Crystal record: Hg2Mn2SeTe3 (P3m1)

Hg2Mn2SeTe3 was built from Cd2Mn2SeTe3 (P3m1; itself made from MnTe by substitution) by replacing Cd by Hg.

Method
VASP relaxed the cell in PBE, with PBE PAW potentials (Mn_pv, Se, Te, Hg), a 500 eV cutoff, Gaussian smearing of 0.1 eV. A copy was also relaxed with r2SCAN (GPAW).

Computing times, on virtual CPUs of a shared server
Method | k-points | One run
PBE (VASP) | 10×10×3 | not given
r2SCAN (GPAW) | 10×10×3 | 8.5 min on 8 CPUs
One run is the wall time to compute the 8-atom cell from scratch, at fixed geometry with those k-points, plus any analysis of its bands, orbitals and charges, which differs between methods.

The cell's proportions changed by 63% as it relaxed. The density of states is a broadened average over interpolated bands, and can be 20% or more from the value at the Fermi level itself. The formation energy's elemental references include antiferromagnetic fcc Mn. The spins were started parallel, and another order may lie lower.

Properties
Property | PBE | r2SCAN
Formation energy (eV/atom) | −0.210 | n/a
Spin moment per atom (μB) | 0.71 | 0.77
Volume per atom (Å³) | 28.97 | 28.14
Density of states at E_F (states/eV per atom) | 0.39 | 0.30

It has no band gap in PBE. Local-orbital WC in the program SIESTA has no result, as it relaxes the crystal to another structure. The machine-learned potential SevenNet-l3i5 has no result, as it relaxes the crystal to another structure.

Structure
The crystal is trigonal (P3m1). Its primitive cell in JSON:
{"lattice_angstrom": [[3.6813, 0.0, 0.0], [-1.8407, 3.1881, 0.0], [0.0, 0.0, 19.7499]], "species": ["Mn", "Mn", "Se", "Hg", "Hg", "Te", "Te", "Te"], "fractional": [[0.3333, 0.6667, 0.26], [0.3333, 0.6667, 0.747], [0.0, 0.0, 0.3258], [0.3333, 0.6667, 0.0042], [0.3333, 0.6667, 0.4927], [0.6667, 0.3333, 0.1762], [0.6667, 0.3333, 0.6659], [0.0, 0.0, 0.8281]]}